Relaxed structures: TlBiS2

The amount of P in strained TlBiS2 was varied, by putting it in place of one S atom in cells of 28, 16 and 8 atoms. In each cell the atoms and the lattice normal to the strained plane relaxed.

TlBiS2 (R-3m), under +1.5% of biaxial strain in the (0001) plane, relaxed in r2SCAN (VASP):
{"group": "R-3m", "cell": {"a": 4.219, "c": 21.711}, "sites": [["Bi", "3a", 0, 0, 0], ["S", "6c", 0, 0, 0.2634], ["Tl", "3b", 0, 0, 0.5]]}

TlBiS2 (R-3m), under +1.5% of biaxial strain in the (0001) plane, relaxed in LDA (CP2K):
{"group": "R-3m", "cell": {"a": 4.219, "c": 20.388}, "sites": [["Bi", "3a", 0, 0, 0], ["S", "6c", 0, 0, 0.2598], ["Tl", "3b", 0, 0, 0.5]]}

P substituting for S in TlBiS2 (R-3m), under +1.5% of biaxial strain in the (0001) plane, 7.14% P, relaxed in PBE (VASP):
{"group": "R3", "cell": {"a": 11.161, "c": 21.689}, "sites": [["Bi", "3a", 0, 0, 0.5731], ["Bi", "9b", 0.0513, 0.2409, 0.239], ["Bi", "9b", 0.1505, 0.7119, 0.5686], ["P", "3a", 0, 0, 0.8296], ["S", "3a", 0, 0, 0.3097], ["S", "9b", 0.0465, 0.2385, 0.5005], ["S", "9b", 0.0485, 0.2359, 0.9759], ["S", "9b", 0.1404, 0.7118, 0.8347], ["S", "9b", 0.1523, 0.7226, 0.3113], ["Tl", "3a", 0, 0, 0.0726], ["Tl", "9b", 0.0484, 0.2365, 0.7372], ["Tl", "9b", 0.1423, 0.7148, 0.0712]]}

P substituting for S in TlBiS2 (R-3m), under +1.5% of biaxial strain in the (0001) plane, 7.14% P, relaxed in LDA (CP2K) (doubtful: it relaxed to a cell whose proportions differ from the given one's by over 8%):
{"group": "R3", "cell": {"a": 11.161, "c": 20.058}, "sites": [["Bi", "3a", 0, 0, 0.5724], ["Bi", "9b", 0.0501, 0.24, 0.2386], ["Bi", "9b", 0.1507, 0.713, 0.569], ["P", "3a", 0, 0, 0.8268], ["S", "3a", 0, 0, 0.313], ["S", "9b", 0.0474, 0.2401, 0.4969], ["S", "9b", 0.048, 0.2372, 0.9801], ["S", "9b", 0.1407, 0.7129, 0.8317], ["S", "9b", 0.1518, 0.7211, 0.3144], ["Tl", "3a", 0, 0, 0.0725], ["Tl", "9b", 0.0494, 0.2372, 0.7369], ["Tl", "9b", 0.1415, 0.7139, 0.0709]]}

P substituting for S in TlBiS2 (R-3m), under +1.5% of biaxial strain in the (0001) plane, 12.5% P, spin-polarized, relaxed in PBE (VASP):
{"group": "R3m", "cell": {"a": 8.437, "c": 21.531}, "sites": [["Bi", "3a", 0, 0, 0.0002], ["Bi", "9b", 0.17, 0.34, 0.3347], ["P", "3a", 0, 0, 0.7398], ["S", "3a", 0, 0, 0.2545], ["S", "9b", 0.0014, 0.5007, 0.7375], ["S", "9b", 0.1668, 0.3336, 0.595], ["Tl", "3a", 0, 0, 0.5], ["Tl", "9b", 0.0012, 0.5006, 0.5012]]}

P substituting for S in TlBiS2 (R-3m), under +1.5% of biaxial strain in the (0001) plane, 12.5% P, spin-polarized, relaxed in LDA (CP2K) (doubtful: it relaxed to a cell whose proportions differ from the given one's by over 8%):
{"group": "R3m", "cell": {"a": 8.437, "c": 19.864}, "sites": [["Bi", "3a", 0, 0, 0.9999], ["Bi", "9b", 0.0112, 0.5056, 0.9986], ["P", "3a", 0, 0, 0.2544], ["S", "3a", 0, 0, 0.7468], ["S", "9b", 0.1712, 0.3425, 0.0761], ["S", "9b", 0.1722, 0.3444, 0.5924], ["Tl", "3a", 0, 0, 0.5034], ["Tl", "9b", 0.0012, 0.5006, 0.4982]]}

P substituting for S in TlBiS2 (R-3m), under +1.5% of biaxial strain in the (0001) plane, 25% P, relaxed in PBE (VASP):
8
Lattice="4.2186 0 0 2.1093 -3.6534 0 0 2.4356 -14.0702" pbc="T T T"
S 2.109 1.218 -12.492
Tl 4.219 0 -10.71
S 2.109 -1.218 -8.482
Bi 4.219 -2.436 -6.976
S 4.219 0 -5.409
Tl 2.109 -1.218 -3.38
P 4.219 -2.436 -1.638
Bi 4.219 0 -0.158

P substituting for S in TlBiS2 (R-3m), under +1.5% of biaxial strain in the (0001) plane, 25% P, relaxed in r2SCAN (VASP):
8
Lattice="4.2186 0 0 2.1093 -3.6534 0 0 2.4356 -13.8377" pbc="T T T"
S 2.109 1.218 -12.28
Tl 4.219 0 -10.529
S 2.109 -1.218 -8.345
Bi 4.219 -2.436 -6.862
S 4.219 0 -5.319
Tl 2.109 -1.218 -3.324
P 4.219 -2.436 -1.619
Bi 4.219 0 -0.155

P substituting for S in TlBiS2 (R-3m), under +1.5% of biaxial strain in the (0001) plane, 25% P, relaxed in LDA (CP2K):
8
Lattice="4.2186 0 0 2.1093 -3.6534 0 0 2.4356 -13.0374" pbc="T T T"
S 2.109 1.218 -11.429
Tl 4.219 0 -9.891
S 2.109 -1.218 -7.991
Bi 4.219 -2.436 -6.515
S 4.219 0 -5.01
Tl 2.109 -1.218 -3.171
P 4.219 -2.436 -1.521
Bi 4.219 0 -0.102
